Relaxed structures: NaH

In strained NaH, one Na atom in 16 was replaced by Sr, Cd or Ba. All runs used one cell of 32 atoms, in which the atoms and the lattice normal to the strained plane relaxed.

Sr substituting for Na in NaH (I4/mmm), under +1% of biaxial strain in the (001) plane, 1 in 16, spin-polarized, relaxed in PBE (GPAW):
{"group": "I4/mmm", "cell": {"a": 9.773, "c": 9.835}, "sites": [["H", "4d", 0, 0.5, 0.25], ["H", "4e", 0, 0, 0.2527], ["H", "8f", 0.25, 0.25, 0.25], ["H", "8i", 0, 0.2535, 0], ["H", "8j", 0, 0.2498, 0.5], ["Na", "2b", 0, 0, 0.5], ["Na", "4c", 0, 0.5, 0], ["Na", "8h", 0.2446, 0.2446, 0.5], ["Na", "16n", 0, 0.2554, 0.2554], ["Sr", "2a", 0, 0, 0]]}

Cd substituting for Na in NaH (I4/mmm), under +1% of biaxial strain in the (001) plane, 1 in 16, relaxed in PBE (GPAW):
{"group": "I4/mmm", "cell": {"a": 9.773, "c": 9.582}, "sites": [["Cd", "2a", 0, 0, 0], ["H", "4d", 0, 0.5, 0.25], ["H", "4e", 0, 0, 0.2458], ["H", "8f", 0.25, 0.25, 0.25], ["H", "8i", 0, 0.2459, 0], ["H", "8j", 0, 0.2499, 0.5], ["Na", "2b", 0, 0, 0.5], ["Na", "4c", 0, 0.5, 0], ["Na", "8h", 0.2498, 0.2498, 0], ["Na", "16n", 0, 0.25, 0.2499]]}

Ba substituting for Na in NaH (I4/mmm), under +1% of biaxial strain in the (001) plane, 1 in 16, spin-polarized, relaxed in PBE (GPAW):
{"group": "I4/mmm", "cell": {"a": 9.773, "c": 9.966}, "sites": [["Ba", "2a", 0, 0, 0], ["H", "4d", 0, 0.5, 0.25], ["H", "4e", 0, 0, 0.2655], ["H", "8f", 0.25, 0.25, 0.25], ["H", "8i", 0, 0.2675, 0], ["H", "8j", 0, 0.2493, 0.5], ["Na", "2b", 0, 0, 0.5], ["Na", "4c", 0, 0.5, 0], ["Na", "8h", 0.2424, 0.2424, 0.5], ["Na", "16n", 0, 0.2573, 0.2582]]}
